Computed properties of ZrInSeS (R3m)

The starting structure is a calculated one from the Alexandria database (agm005198366).

How was it computed?
Structure relaxed by PBEsol in our DFT code. Relaxed separately: the hybrid HSE06 (our DFT code), the machine-learned potential SevenNet-0 and r2SCAN (our DFT code).

Computing times, on virtual CPUs of a shared AMD EPYC server
Method | k-points | One run
PBEsol (our DFT code) | 12×12×12 | 50 s on 1 CPU
r2SCAN (our DFT code) | 12×12×12 | 77 s on 1 CPU
HSE06 (our DFT code) | 10×10×10 | 56 s on 8 CPUs
RPA@r2SCAN (VASP) | n/a | not given
SevenNet-0 | n/a | under 1 s on 1 CPU
One run is the wall time to compute the 4-atom cell from scratch, at fixed geometry with those k-points, plus any analysis of its bands, orbitals and charges, which differs between methods. The RPA's time for a cell covers about twenty starts of its program, on the primitive cell and several k-meshes, which count as one run.

The formation energy's elemental references include the S8 molecule. The Fermi velocity is from interpolated bands, which at times puts it 10 to 20% too low. HSE06 tends to make a metal's bands too wide and its moments too large, so a GGA is often nearer to measurement. The density of states is a broadened average over interpolated bands, and can be 20% or more from the value at the Fermi level itself.

Where are the atoms?
Trigonal, R3m (No. 160, hexagonal axes), with a = 3.587 Å, c = 24.364 Å
S 3a (0, 0, 0.2375)
Se 3a (0, 0, 0.4382)
Zr 3a (0, 0, 0.8414)
In 3a (0, 0, 0)

What is known of its stability?
At 0 K, PBEsol finds no imaginary vibration at the zone centre, though r2SCAN finds a vibration that is very soft or unstable. The RPA's numerical error is about 5 meV per atom in a crystal with a clear gap and 15 in one without, or at times three times that, so it doesn't resolve smaller differences. In RPA@r2SCAN (VASP), at the PBEsol geometry and so with some strain energy, this crystal's formation energy from the elements is −1.211 eV/atom.

What does the calculation predict?
Property | PBEsol | HSE06 | SevenNet-0 | r2SCAN
Formation energy (eV/atom) | −1.093 | −1.168 | −1.081 | −1.218
Volume per atom (Å³) | 22.63 | 24.48 | 24.85 | 24.64
Bulk modulus (GPa) | 43 | n/a | n/a | n/a
Density of states at E_F (states/eV per atom) | 0.45 | 0.42 | n/a | 0.47
Shear modulus (GPa) | 24 | n/a | n/a | n/a
Debye temperature from elasticity (K) | 236 | n/a | n/a | n/a
Highest phonon at Γ (cm⁻¹) | 303 | 319 | 249 | 309
Mean Fermi velocity (10⁵ m/s) | 4.6 | 5.2 | n/a | 4.6

It has no band gap in PBEsol. It has none in HSE06 either.